Relaxed structures: Sn2BrI3

One point defect at a time was put into Sn2BrI3: I-on-Br antisite; Sn vacancy (next to 6 I). The perfect cell has 24 atoms. Its lattice was held, and the atoms relaxed.

A neutral I-on-Br antisite in Sn2BrI3 (P3m1), 24-atom cell, relaxed in PBE+D3(BJ) (GPAW):
{"group": "P3m1", "cell": {"a": 8.854, "c": 13.649}, "sites": [["Br", "3d", 0.005, 0.5025, 0.6277], ["I", "1a", 0, 0, 0.6407], ["I", "1b", "1/3", "2/3", 0.3647], ["I", "1b", "1/3", "2/3", 0.858], ["I", "1c", "2/3", "1/3", 0.1351], ["I", "3d", 0.1646, 0.3293, 0.1349], ["I", "3d", 0.3375, 0.1688, 0.372], ["I", "3d", 0.3388, 0.1694, 0.8587], ["Sn", "1a", 0, 0, 0.9949], ["Sn", "1c", "2/3", "1/3", 0.5134], ["Sn", "3d", 0.0003, 0.5001, 0.997], ["Sn", "3d", 0.1693, 0.3386, 0.5075]]}

A neutral Sn vacancy (next to 6 I) in Sn2BrI3 (P3m1), 24-atom cell, spin-polarized, relaxed in PBE+D3(BJ) (GPAW):
{"group": "P3m1", "cell": {"a": 8.854, "c": 13.649}, "sites": [["Br", "1a", 0, 0, 0.6314], ["Br", "3d", 0.0008, 0.5004, 0.63], ["I", "1b", "1/3", "2/3", 0.3739], ["I", "1b", "1/3", "2/3", 0.8584], ["I", "1c", "2/3", "1/3", 0.1305], ["I", "3d", 0.1666, 0.3333, 0.1214], ["I", "3d", 0.3328, 0.1664, 0.8684], ["I", "3d", 0.3338, 0.1669, 0.3724], ["Sn", "1c", "2/3", "1/3", 0.513], ["Sn", "3d", 0.167, 0.3339, 0.5129], ["Sn", "3d", 0.5, 0, 0.9943]]}
